Relaxed structures: InN

In InN, one In atom in 27 was replaced by Li or W. All runs used one cell of 54 atoms, in which the atoms and the lattice relaxed.

InN (F-43m), relaxed in CAM-B3LYP:
{"group": "F-43m", "cell": {"a": 4.979}, "sites": [["In", "4a", 0, 0, 0], ["N", "4d", 0.25, 0.25, 0.75]]}

Li substituting for In in InN (F-43m), 1 in 27, spin-polarized, relaxed in r2SCAN:
{"group": "F-43m", "cell": {"a": 14.976}, "sites": [["In", "16e", 0.1667, 0.1667, 0.3333], ["In", "16e", 0.1667, 0.1667, 0.6667], ["In", "24f", 0, 0, 0.3331], ["In", "48h", 0.0002, 0.1653, 0.8347], ["Li", "4a", 0, 0, 0], ["N", "4d", 0.25, 0.25, 0.75], ["N", "16e", 0.0834, 0.0834, 0.4166], ["N", "16e", 0.0841, 0.0841, 0.0841], ["N", "24g", 0.0829, 0.25, 0.25], ["N", "48h", 0.0835, 0.0835, 0.7498]]}

Li substituting for In in InN (F-43m), 1 in 27, spin-polarized, relaxed in PBEsol (doubtful):
{"group": "F-43m", "cell": {"a": 14.926}, "sites": [["In", "16e", 0.1667, 0.1667, 0.6667], ["In", "16e", 0.1669, 0.1669, 0.3331], ["In", "24f", 0, 0, 0.3329], ["In", "48h", 0.0007, 0.1647, 0.1647], ["Li", "4a", 0, 0, 0], ["N", "4d", 0.25, 0.25, 0.75], ["N", "16e", 0.0827, 0.0827, 0.0827], ["N", "16e", 0.0834, 0.0834, 0.4166], ["N", "24g", 0.0826, 0.25, 0.25], ["N", "48h", 0.0835, 0.0835, 0.75]]}

Li substituting for In in InN (F-43m), 1 in 27, spin-polarized, relaxed in r2SCAN+rVV10:
{"group": "F-43m", "cell": {"a": 14.929}, "sites": [["In", "16e", 0.1667, 0.1667, 0.3333], ["In", "16e", 0.1667, 0.1667, 0.6667], ["In", "24f", 0, 0, 0.3331], ["In", "48h", 0.0001, 0.1651, 0.8349], ["Li", "4a", 0, 0, 0], ["N", "4d", 0.25, 0.25, 0.75], ["N", "16e", 0.0834, 0.0834, 0.4166], ["N", "16e", 0.0835, 0.0835, 0.0835], ["N", "24g", 0.0828, 0.25, 0.25], ["N", "48h", 0.0835, 0.0835, 0.7498]]}

Li substituting for In in InN (F-43m), 1 in 27, spin-polarized, relaxed in HSE06:
{"group": "F-43m", "cell": {"a": 14.937}, "sites": [["In", "16e", 0.1667, 0.1667, 0.3333], ["In", "16e", 0.1667, 0.1667, 0.6667], ["In", "24f", 0, 0, 0.3332], ["In", "48h", 0.0005, 0.1658, 0.8342], ["Li", "4a", 0, 0, 0], ["N", "4d", 0.25, 0.25, 0.75], ["N", "16e", 0.0833, 0.0833, 0.4167], ["N", "16e", 0.0851, 0.0851, 0.0851], ["N", "24g", 0.083, 0.25, 0.25], ["N", "48h", 0.0835, 0.0835, 0.7498]]}

W substituting for In in InN (F-43m), 1 in 27, spin-polarized, relaxed in r2SCAN:
{"group": "F-43m", "cell": {"a": 15.028}, "sites": [["In", "16e", 0.1662, 0.1662, 0.3338], ["In", "16e", 0.1667, 0.1667, 0.6667], ["In", "24f", 0, 0, 0.3341], ["In", "48h", 0.0018, 0.168, 0.832], ["N", "4d", 0.25, 0.25, 0.75], ["N", "16e", 0.0728, 0.0728, 0.0728], ["N", "16e", 0.0832, 0.0832, 0.4168], ["N", "24g", 0.0837, 0.25, 0.25], ["N", "48h", 0.0829, 0.0829, 0.7503], ["W", "4a", 0, 0, 0]]}

W substituting for In in InN (F-43m), 1 in 27, spin-polarized, relaxed in PBEsol:
{"group": "F-43m", "cell": {"a": 14.987}, "sites": [["In", "16e", 0.1662, 0.1662, 0.3338], ["In", "16e", 0.1667, 0.1667, 0.6667], ["In", "24f", 0, 0, 0.3341], ["In", "48h", 0.0016, 0.1679, 0.8321], ["N", "4d", 0.25, 0.25, 0.75], ["N", "16e", 0.073, 0.073, 0.073], ["N", "16e", 0.0832, 0.0832, 0.4168], ["N", "24g", 0.0838, 0.25, 0.25], ["N", "48h", 0.0829, 0.0829, 0.7503], ["W", "4a", 0, 0, 0]]}

W substituting for In in InN (F-43m), 1 in 27, spin-polarized, relaxed in r2SCAN+rVV10:
{"group": "F-43m", "cell": {"a": 14.982}, "sites": [["In", "16e", 0.1662, 0.1662, 0.3338], ["In", "16e", 0.1667, 0.1667, 0.6667], ["In", "24f", 0, 0, 0.3341], ["In", "48h", 0.0016, 0.1679, 0.8321], ["N", "4d", 0.25, 0.25, 0.75], ["N", "16e", 0.073, 0.073, 0.073], ["N", "16e", 0.0832, 0.0832, 0.4168], ["N", "24g", 0.0838, 0.25, 0.25], ["N", "48h", 0.0829, 0.0829, 0.7503], ["W", "4a", 0, 0, 0]]}
